Relaxed structures: TiNi2Al

In TiNi2Al, every Ni atom was replaced by Li or Ru. Each began in the structure of TiNi2Al, and the atoms and the lattice relaxed within its symmetry.

TiNi2Al (Fm-3m), relaxed in optB88-vdW (VASP):
{"group": "Fm-3m", "cell": {"a": 5.883}, "sites": [["Al", "4a", 0, 0, 0], ["Ni", "8c", 0.25, 0.25, 0.25], ["Ti", "4b", 0, 0, 0.5]]}

TiLi2Al (Fm-3m), relaxed in optB88-vdW (VASP):
{"group": "Fm-3m", "cell": {"a": 6.18}, "sites": [["Al", "4a", 0, 0, 0], ["Li", "8c", 0.25, 0.25, 0.25], ["Ti", "4b", 0, 0, 0.5]]}

TiRu2Al (Fm-3m), relaxed in optB88-vdW (VASP):
{"group": "Fm-3m", "cell": {"a": 6.082}, "sites": [["Al", "4a", 0, 0, 0], ["Ru", "8c", 0.25, 0.25, 0.25], ["Ti", "4b", 0, 0, 0.5]]}

TiRu2Al (Fm-3m), held on the lattice of TiNi2Al, relaxed in optB88-vdW (VASP):
{"group": "Fm-3m", "cell": {"a": 5.883}, "sites": [["Al", "4a", 0, 0, 0], ["Ru", "8c", 0.25, 0.25, 0.25], ["Ti", "4b", 0, 0, 0.5]]}
